Orthorhombic Pd5Pt5Ru2 from first principles

Pd5Pt5Ru2 was built from Pt5Ni (Cmmm) by replacing Ni by Ru, then making a 1 + 1 superlattice of Pt and Pd (100) planes.

Method
We optimised the atoms and lattice with plane-wave r2SCAN in VASP, keeping the symmetry. For comparison we relaxed it with PBEsol (VASP), the machine-learned potential SevenNet-0 and GAM (VASP).

Computing times, on virtual CPUs of a shared Intel Xeon server
Method | k-points | One run
r2SCAN (VASP) | 8×8×3 | not given
r2SCAN (GPAW) | 8×8×3 | 11 min on 8 CPUs
PBEsol (VASP) | 8×8×3 | not given
GAM (VASP) | 8×8×3 | not given
revTPSS (VASP) | 8×8×3 | not given
SevenNet-0 | n/a | under 1 s on 1 CPU
One run is the wall time to compute the 12-atom cell from scratch, at fixed geometry with those k-points, plus any analysis of its bands, orbitals and charges, which differs between methods.

GAM is a nonseparable gradient functional of the Minnesota family, made for molecules, including those with transition metals. The density of states is a broadened average over interpolated bands, and can be 20% or more from the value at the Fermi level itself.

Structure
The crystal is orthorhombic (Pmmm). Its primitive cell in extended XYZ format, in Å:
12
Lattice="0 0 -3.9054 0 -3.8815 0 -11.7567 0 0" pbc="T T T"
Ru 0 0 0
Ru -5.878 0 -1.953
Pd -5.878 -1.941 0
Pd -3.959 0 0
Pd -7.797 0 0
Pd -1.939 -1.941 0
Pd -9.817 -1.941 0
Pt 0 -1.941 -1.953
Pt -9.846 0 -1.953
Pt -1.911 0 -1.953
Pt -7.792 -1.941 -1.953
Pt -3.964 -1.941 -1.953

Properties
Property | r2SCAN | PBEsol | SevenNet-0 | GAM
Formation energy (eV/atom) | 0.055 | 0.049 | 0.067 | 0.095
Volume per atom (Å³) | 14.85 | 14.50 | 15.36 | 15.45
Bulk modulus (GPa) | n/a | n/a | 190 | n/a
Density of states within 0.4 eV of E_F (states/eV per atom) | 1.44 | 1.47 | n/a | 1.66

It has no band gap in r2SCAN, and the states at the Fermi level are mainly Pt d, Pd d and Ru d.

Stability
At 0 K, SevenNet-0 finds it unstable, with imaginary vibration at the zone centre (down to 71i cm⁻¹). In r2SCAN it is unstable against its elements.